Relaxed structures: WMoCuAl5

In WMoCuAl5, every Mo atom was replaced by Ru or Ta. Each began in the structure of WMoCuAl5, and the atoms and the lattice relaxed within its symmetry.

WRuCuAl5 (P4/mmm), relaxed in PBE (GPAW):
{"group": "P4/mmm", "cell": {"a": 3.827, "c": 7.879}, "sites": [["Al", "1c", 0.5, 0.5, 0], ["Al", "4i", 0, 0.5, 0.2717], ["Cu", "1b", 0, 0, 0.5], ["Ru", "1d", 0.5, 0.5, 0.5], ["W", "1a", 0, 0, 0]]}

WRuCuAl5 (P4/mmm), relaxed in r2SCAN (our DFT code):
{"group": "P4/mmm", "cell": {"a": 3.801, "c": 7.79}, "sites": [["Al", "1c", 0.5, 0.5, 0], ["Al", "4i", 0, 0.5, 0.2733], ["Cu", "1b", 0, 0, 0.5], ["Ru", "1d", 0.5, 0.5, 0.5], ["W", "1a", 0, 0, 0]]}

WTaCuAl5 (P4/mmm), relaxed in PBEsol (our DFT code):
{"group": "P4/mmm", "cell": {"a": 3.764, "c": 8.392}, "sites": [["Al", "1c", 0.5, 0.5, 0], ["Al", "4i", 0, 0.5, 0.2554], ["Cu", "1b", 0, 0, 0.5], ["Ta", "1d", 0.5, 0.5, 0.5], ["W", "1a", 0, 0, 0]]}

WTaCuAl5 (P4/mmm), relaxed in r2SCAN (our DFT code):
{"group": "P4/mmm", "cell": {"a": 3.772, "c": 8.399}, "sites": [["Al", "1c", 0.5, 0.5, 0], ["Al", "4i", 0, 0.5, 0.2547], ["Cu", "1b", 0, 0, 0.5], ["Ta", "1d", 0.5, 0.5, 0.5], ["W", "1a", 0, 0, 0]]}
